Relaxed structures: Zr3Ir2RhAl3

In Zr3Ir2RhAl3, every Rh atom was replaced by Cu or Ag. Each began in the structure of Zr3Ir2RhAl3, and the atoms and the lattice relaxed within its symmetry.

Zr3Ir2RhAl3 (P-62m), relaxed in PBEsol (our DFT code):
{"group": "P-62m", "cell": {"a": 7.118, "c": 3.476}, "sites": [["Al", "3g", 0, 0.2567, 0.5], ["Ir", "2d", "1/3", "2/3", 0.5], ["Rh", "1a", 0, 0, 0], ["Zr", "3f", 0, 0.5937, 0]]}

Zr3Ir2RhAl3 (P-62m), relaxed in TM (VASP):
{"group": "P-62m", "cell": {"a": 7.148, "c": 3.466}, "sites": [["Al", "3g", 0, 0.2582, 0.5], ["Ir", "2d", "1/3", "2/3", 0.5], ["Rh", "1a", 0, 0, 0], ["Zr", "3f", 0, 0.5948, 0]]}

Zr3Ir2RhAl3 (P-62m), relaxed in LDA (SIESTA):
{"group": "P-62m", "cell": {"a": 7.076, "c": 3.451}, "sites": [["Al", "3g", 0, 0.2572, 0.5], ["Ir", "2d", "1/3", "2/3", 0.5], ["Rh", "1a", 0, 0, 0], ["Zr", "3f", 0, 0.5937, 0]]}

Zr3Ir2CuAl3 (P-62m), relaxed in PBEsol (our DFT code):
{"group": "P-62m", "cell": {"a": 7.138, "c": 3.418}, "sites": [["Al", "3g", 0, 0.2558, 0.5], ["Cu", "1a", 0, 0, 0], ["Ir", "2d", "1/3", "2/3", 0.5], ["Zr", "3f", 0, 0.5982, 0]]}

Zr3Ir2CuAl3 (P-62m), relaxed in TM (VASP):
{"group": "P-62m", "cell": {"a": 7.176, "c": 3.398}, "sites": [["Al", "3g", 0, 0.2572, 0.5], ["Cu", "1a", 0, 0, 0], ["Ir", "2d", "1/3", "2/3", 0.5], ["Zr", "3f", 0, 0.5993, 0]]}

Zr3Ir2CuAl3 (P-62m), relaxed in LDA (SIESTA):
{"group": "P-62m", "cell": {"a": 7.079, "c": 3.403}, "sites": [["Al", "3g", 0, 0.2549, 0.5], ["Cu", "1a", 0, 0, 0], ["Ir", "2d", "1/3", "2/3", 0.5], ["Zr", "3f", 0, 0.5982, 0]]}

Zr3Ir2AgAl3 (P-62m), relaxed in PBEsol (our DFT code):
{"group": "P-62m", "cell": {"a": 7.29, "c": 3.4}, "sites": [["Ag", "1a", 0, 0, 0], ["Al", "3g", 0, 0.274, 0.5], ["Ir", "2d", "1/3", "2/3", 0.5], ["Zr", "3f", 0, 0.5975, 0]]}

Zr3Ir2AgAl3 (P-62m), relaxed in TM (VASP):
{"group": "P-62m", "cell": {"a": 7.327, "c": 3.383}, "sites": [["Ag", "1a", 0, 0, 0], ["Al", "3g", 0, 0.2756, 0.5], ["Ir", "2d", "1/3", "2/3", 0.5], ["Zr", "3f", 0, 0.5992, 0]]}

Zr3Ir2AgAl3 (P-62m), relaxed in LDA (SIESTA):
{"group": "P-62m", "cell": {"a": 7.247, "c": 3.376}, "sites": [["Ag", "1a", 0, 0, 0], ["Al", "3g", 0, 0.2742, 0.5], ["Ir", "2d", "1/3", "2/3", 0.5], ["Zr", "3f", 0, 0.5977, 0]]}
